Computed properties of Zr2CuGe (P4/mmm)

Zr2CuGe was modelled from Ti2CuSn (P4/mmm) by replacing Sn by Ge, then replacing Ti by Zr.

The geometry is from r2SCAN (our DFT code, 500 eV cutoff) under symmetry constraints. Values from the hybrid HSE06 (our DFT code) and PBEsol (our DFT code) follow a separate relaxation.

Computing times, on virtual CPUs of a shared AMD EPYC server
Method | k-points | One run
r2SCAN (our DFT code) | 9×9×10 | 30 s on 1 CPU
PBEsol (our DFT code) | 9×9×10 | 24 s on 1 CPU
r2SCAN+SOC (VASP) | 9×9×10 | not given
rSCAN (GPAW) | 9×9×10 | not given
HSE06 (our DFT code) | 7×7×8 | 51 s on 2 CPUs
HSEsol (our DFT code) | 7×7×8 | 53 s on 2 CPUs
One run is the wall time to compute the 4-atom cell from scratch, at fixed geometry with those k-points, plus any analysis of its bands, orbitals and charges, which differs between methods.

A machine-learned potential finds that this structure, once disturbed, distorts and gains at least 12 meV per atom. HSE06 tends to make a metal's bands too wide and its moments too large, so a GGA is often nearer to measurement. The density of states is a broadened average over interpolated bands, and can be 20% or more from the value at the Fermi level itself.

data_Zr2CuGe
_symmetry_space_group_name_H-M 'P4/mmm'
_symmetry_Int_Tables_number 123
_cell_length_a 4.361
_cell_length_b 4.361
_cell_length_c 3.756
_cell_angle_alpha 90
_cell_angle_beta 90
_cell_angle_gamma 90
loop_
_atom_site_label
_atom_site_fract_x
_atom_site_fract_y
_atom_site_fract_z
Zr1 0 0.5 0.5
Cu1 0 0 0
Ge1 0.5 0.5 0

At 0 K, r2SCAN finds no imaginary vibration at the zone centre, though the machine-learned potential MACE-MPA-0 finds it unstable, with imaginary vibration at the zone centre (down to 40i cm⁻¹).

Property | Method and value
Formation energy (eV/atom) | r2SCAN gives −0.422, HSE06 gives −0.440, PBEsol gives −0.446
Volume per atom (Å³) | r2SCAN gives 17.86, HSE06 gives 17.87, PBEsol gives 17.36
Bulk modulus (GPa) | PBEsol gives 130
Density of states at E_F (states/eV per atom) | r2SCAN gives 0.71, HSE06 gives 0.58, PBEsol gives 0.73
Shear modulus (GPa) | PBEsol gives 34
Debye temperature from elasticity (K) | PBEsol gives 272

It has no band gap in r2SCAN, and the states at the Fermi level are mainly Zr d. It has none in HSE06 or HSEsol either.